Computed properties of Sr2Ag3ZnAl4 (P-4m2)

The starting structure is a calculated one from the Alexandria database (agm004530129).

Method
The geometry is from PBEsol (our DFT code, 420 eV cutoff) under symmetry constraints. Values from the machine-learned potential PET-OMAD-S and the hybrid HSE06 (our DFT code) follow a separate relaxation.

Computing times, on virtual CPUs of a shared AMD EPYC server
Method | k-points | One run
PBEsol (our DFT code) | 8×8×3 | 61 s on 1 CPU
r2SCAN-L (VASP) | 8×8×3 | not given
r2SCAN (our DFT code) | 8×8×3 | 41 s on 1 CPU
HSE06 (our DFT code) | 8×8×3 | 63 s on 6 CPUs
PET-OMAD-S | n/a | under 1 s on 1 CPU
One run is the wall time to compute the 10-atom cell from scratch, at fixed geometry with those k-points, plus any analysis of its bands, orbitals and charges, which differs between methods.

PBEsol: This metal's shear constants change too much with the k-mesh or smearing to give. HSE06 tends to make a metal's bands too wide and its moments too large, so a GGA is often nearer to measurement. The density of states is a broadened average over interpolated bands, and can be 20% or more from the value at the Fermi level itself. The k-mesh alone can make changes of about 3% in the density of states, so its trend here is hardly resolved.

Properties
Property | Method and value
Formation energy (eV/atom) | PBEsol gives −0.266, PET-OMAD-S gives −0.263, HSE06 gives −0.229
Bulk modulus (GPa) | PBEsol gives 65, PET-OMAD-S gives 61, HSE06 gives 58
Density of states within 0.4 eV of E_F (states/eV per atom) | PBEsol gives 0.47, HSE06 gives 0.40

Stability
At 0 K, PBEsol finds no imaginary vibration at the zone centre.

Structure
The crystal is tetragonal (P-4m2). Its primitive cell in fractional coordinates:
a, b, c = 4.424, 4.424, 10.801 Å; α, β, γ = 90°, 90°, 90°
Al 0.5 0.5 0.5
Al 0 0 0.5
Al 0.5 0 0.8732
Al 0 0.5 0.1268
Zn 0.5 0.5 0
Sr 0.5 0 0.2467
Sr 0 0.5 0.7533
Ag 0 0 0
Ag 0.5 0 0.6325
Ag 0 0.5 0.3675